Ag4Cu3In3 (Amm2)

The starting structure is that of Ag (P6_3/mmc), with 3/10 of the Ag replaced by In and 3/10 of the Ag replaced by Cu in one ordered arrangement.

Method
VASP relaxed the cell in PBEsol, with PBE PAW potentials (Cu, Ag, In_d), a 500 eV cutoff, Gaussian smearing of 0.1 eV. A copy was also relaxed with the machine-learned potential PET-OMat-S.

Computing times, on virtual CPUs of a shared server
Method | k-points | One run
PBEsol (VASP) | 11×7×11 | 3 min on 8 CPUs
r2SCAN+D4 (VASP) | 11×7×11 | 8.8 min on 16 CPUs
PET-OMat-S | n/a | under 1 s on 1 CPU
One run is the wall time to compute the 10-atom cell from scratch, at fixed geometry with those k-points, plus any analysis of its bands, orbitals and charges, which differs between methods.

A machine-learned potential finds that this structure, once disturbed, distorts and gains at least 33 meV per atom. The density of states is a broadened average over interpolated bands, and can be 20% or more from the value at the Fermi level itself.

Structure
The crystal is orthorhombic (Amm2). Its primitive cell in extended XYZ format, in Å:
10
Lattice="0 -2.9446 0 4.4745 0 0 0 1.4723 13.0011" pbc="T T T"
Cu 2.237 -1.472 9.191
Cu 0 -1.472 1.153
Cu 2.237 0 1.848
Ag 0 0 8.561
Ag 0 -1.472 6.049
Ag 2.237 0 6.904
Ag 2.237 -1.472 4.333
In 0 -1.472 10.985
In 2.237 0 12.575
In 0 0 3.406

Properties
Method | Formation energy (eV/atom) | Volume per atom (Å³) | Density of states at E_F (states/eV per atom)
PBEsol | 0.096 | 17.13 | 0.28
PET-OMat-S | 0.096 | 18.02 | n/a

It has no band gap in PBEsol.

Stability
At 0 K, PET-OMat-S finds it unstable, with imaginary vibration in a supercell of 80 atoms (down to 40i cm⁻¹). In PBEsol it is unstable against its elements.